Relaxed structures: CuBS2

In CuBS2, one B atom in 8 was replaced by Mn, Fe or Au. All runs used one cell of 32 atoms, in which the atoms and the lattice relaxed.

Mn substituting for B in CuBS2 (I-42d), 1 in 8, spin-polarized, relaxed in r2SCAN:
{"group": "I-4", "cell": {"a": 7.086, "c": 18.656}, "sites": [["B", "2b", 0, 0, 0.5], ["B", "2c", 0, 0.5, 0.25], ["B", "2d", 0, 0.5, 0.75], ["B", "8g", 0.2324, 0.2433, 0.6298], ["Cu", "4e", 0, 0, 0.2417], ["Cu", "4f", 0, 0.5, 0.0006], ["Cu", "8g", 0.2463, 0.7502, 0.1272], ["Mn", "2a", 0, 0, 0], ["S", "8g", 0.0169, 0.2667, 0.6933], ["S", "8g", 0.0238, 0.7787, 0.4368], ["S", "8g", 0.0335, 0.282, 0.1866], ["S", "8g", 0.0347, 0.7469, 0.9263]]}

Mn substituting for B in CuBS2 (I-42d), 1 in 8, spin-polarized, relaxed in PBEsol:
{"group": "I-4", "cell": {"a": 7.008, "c": 18.545}, "sites": [["B", "2b", 0, 0, 0.5], ["B", "2c", 0, 0.5, 0.25], ["B", "2d", 0, 0.5, 0.75], ["B", "8g", 0.233, 0.2423, 0.6295], ["Cu", "4e", 0, 0, 0.2417], ["Cu", "4f", 0, 0.5, 0.0007], ["Cu", "8g", 0.2458, 0.7514, 0.1268], ["Mn", "2a", 0, 0, 0], ["S", "8g", 0.0157, 0.2664, 0.6928], ["S", "8g", 0.0226, 0.7777, 0.437], ["S", "8g", 0.0329, 0.2811, 0.1864], ["S", "8g", 0.0344, 0.7492, 0.9276]]}

Mn substituting for B in CuBS2 (I-42d), 1 in 8, spin-polarized, relaxed in r2SCAN+rVV10:
{"group": "I-4", "cell": {"a": 7.061, "c": 18.602}, "sites": [["B", "2b", 0, 0, 0.5], ["B", "2c", 0, 0.5, 0.25], ["B", "2d", 0, 0.5, 0.75], ["B", "8g", 0.2322, 0.243, 0.6298], ["Cu", "4e", 0, 0, 0.2415], ["Cu", "4f", 0, 0.5, 0.0008], ["Cu", "8g", 0.246, 0.7502, 0.1272], ["Mn", "2a", 0, 0, 0], ["S", "8g", 0.0163, 0.2663, 0.6933], ["S", "8g", 0.0235, 0.7785, 0.4368], ["S", "8g", 0.0335, 0.2819, 0.1865], ["S", "8g", 0.0345, 0.7467, 0.9264]]}

Mn substituting for B in CuBS2 (I-42d), 1 in 8, spin-polarized, relaxed in HSE06:
{"group": "I-4", "cell": {"a": 7.138, "c": 18.582}, "sites": [["B", "2b", 0, 0, 0.5], ["B", "2c", 0, 0.5, 0.25], ["B", "2d", 0, 0.5, 0.75], ["B", "8g", 0.2307, 0.242, 0.6304], ["Cu", "4e", 0, 0, 0.2403], ["Cu", "4f", 0, 0.5, 0.0003], ["Cu", "8g", 0.2459, 0.7487, 0.128], ["Mn", "2a", 0, 0, 0], ["S", "8g", 0.0186, 0.2681, 0.6941], ["S", "8g", 0.0266, 0.7818, 0.4367], ["S", "8g", 0.0363, 0.7462, 0.9249], ["S", "8g", 0.0373, 0.2853, 0.1865]]}

Fe substituting for B in CuBS2 (I-42d), 1 in 8, spin-polarized, relaxed in r2SCAN:
{"group": "I-4", "cell": {"a": 7.089, "c": 18.539}, "sites": [["B", "2b", 0, 0, 0.5], ["B", "2c", 0, 0.5, 0.25], ["B", "2d", 0, 0.5, 0.75], ["B", "8g", 0.2336, 0.2431, 0.6294], ["Cu", "4e", 0, 0, 0.2424], ["Cu", "4f", 0, 0.5, 0.0013], ["Cu", "8g", 0.2463, 0.7519, 0.1264], ["Fe", "2a", 0, 0, 0], ["S", "8g", 0.0171, 0.268, 0.6925], ["S", "8g", 0.0241, 0.7789, 0.4368], ["S", "8g", 0.0336, 0.2815, 0.1867], ["S", "8g", 0.0357, 0.7506, 0.928]]}

Fe substituting for B in CuBS2 (I-42d), 1 in 8, spin-polarized, relaxed in PBEsol:
{"group": "I-4", "cell": {"a": 7.007, "c": 18.466}, "sites": [["B", "2b", 0, 0, 0.5], ["B", "2c", 0, 0.5, 0.25], ["B", "2d", 0, 0.5, 0.75], ["B", "8g", 0.234, 0.243, 0.629], ["Cu", "4e", 0, 0, 0.2424], ["Cu", "4f", 0, 0.5, 0.0006], ["Cu", "8g", 0.2458, 0.753, 0.1262], ["Fe", "2a", 0, 0, 0], ["S", "8g", 0.016, 0.2673, 0.6923], ["S", "8g", 0.0227, 0.7776, 0.437], ["S", "8g", 0.0326, 0.2806, 0.1864], ["S", "8g", 0.0351, 0.753, 0.9291]]}

Fe substituting for B in CuBS2 (I-42d), 1 in 8, spin-polarized, relaxed in r2SCAN+rVV10:
{"group": "I-4", "cell": {"a": 7.066, "c": 18.487}, "sites": [["B", "2b", 0, 0, 0.5], ["B", "2c", 0, 0.5, 0.25], ["B", "2d", 0, 0.5, 0.75], ["B", "8g", 0.2334, 0.2428, 0.6294], ["Cu", "4e", 0, 0, 0.2422], ["Cu", "4f", 0, 0.5, 0.0016], ["Cu", "8g", 0.2459, 0.752, 0.1263], ["Fe", "2a", 0, 0, 0], ["S", "8g", 0.0165, 0.2676, 0.6925], ["S", "8g", 0.0237, 0.7787, 0.4368], ["S", "8g", 0.0335, 0.2813, 0.1866], ["S", "8g", 0.0356, 0.7503, 0.9282]]}

Fe substituting for B in CuBS2 (I-42d), 1 in 8, spin-polarized, relaxed in HSE06:
{"group": "I-4", "cell": {"a": 7.149, "c": 18.414}, "sites": [["B", "2b", 0, 0, 0.5], ["B", "2c", 0, 0.5, 0.25], ["B", "2d", 0, 0.5, 0.75], ["B", "8g", 0.233, 0.2418, 0.6299], ["Cu", "4e", 0, 0, 0.2419], ["Cu", "4f", 0, 0.5, 0.0022], ["Cu", "8g", 0.2453, 0.7512, 0.1265], ["Fe", "2a", 0, 0, 0], ["S", "8g", 0.0187, 0.2704, 0.6928], ["S", "8g", 0.0267, 0.7818, 0.4367], ["S", "8g", 0.0368, 0.2843, 0.1868], ["S", "8g", 0.0384, 0.7513, 0.9276]]}

Au substituting for B in CuBS2 (I-42d), 1 in 8, spin-polarized, relaxed in r2SCAN:
{"group": "I-4", "cell": {"a": 7.091, "c": 18.794}, "sites": [["Au", "2a", 0, 0, 0], ["B", "2b", 0, 0, 0.5], ["B", "2c", 0, 0.5, 0.25], ["B", "2d", 0, 0.5, 0.75], ["B", "8g", 0.2313, 0.2442, 0.6301], ["Cu", "4e", 0, 0, 0.2401], ["Cu", "4f", 0, 0.5, 0.5008], ["Cu", "8g", 0.2461, 0.2516, 0.3705], ["S", "8g", 0.0181, 0.2645, 0.6948], ["S", "8g", 0.0245, 0.7783, 0.4371], ["S", "8g", 0.0309, 0.7386, 0.9226], ["S", "8g", 0.0338, 0.2829, 0.1863]]}

Au substituting for B in CuBS2 (I-42d), 1 in 8, spin-polarized, relaxed in PBEsol:
{"group": "I-4", "cell": {"a": 7.018, "c": 18.73}, "sites": [["Au", "2a", 0, 0, 0], ["B", "2b", 0, 0, 0.5], ["B", "2c", 0, 0.5, 0.25], ["B", "2d", 0, 0.5, 0.75], ["B", "8g", 0.2313, 0.2433, 0.6298], ["Cu", "4e", 0, 0, 0.2396], ["Cu", "4f", 0, 0.5, 0.0003], ["Cu", "8g", 0.2453, 0.2513, 0.3702], ["S", "8g", 0.0175, 0.2635, 0.6948], ["S", "8g", 0.0235, 0.7775, 0.4372], ["S", "8g", 0.0293, 0.7375, 0.9229], ["S", "8g", 0.0332, 0.2824, 0.186]]}

Au substituting for B in CuBS2 (I-42d), 1 in 8, spin-polarized, relaxed in r2SCAN+rVV10:
{"group": "I-4", "cell": {"a": 7.066, "c": 18.739}, "sites": [["Au", "2a", 0, 0, 0], ["B", "2b", 0, 0, 0.5], ["B", "2c", 0, 0.5, 0.25], ["B", "2d", 0, 0.5, 0.75], ["B", "8g", 0.2311, 0.2439, 0.63], ["Cu", "4e", 0, 0, 0.2398], ["Cu", "4f", 0, 0.5, 0.5003], ["Cu", "8g", 0.2459, 0.2517, 0.3705], ["S", "8g", 0.0178, 0.2641, 0.6948], ["S", "8g", 0.0242, 0.7781, 0.4372], ["S", "8g", 0.0304, 0.7382, 0.9228], ["S", "8g", 0.0337, 0.2828, 0.1862]]}
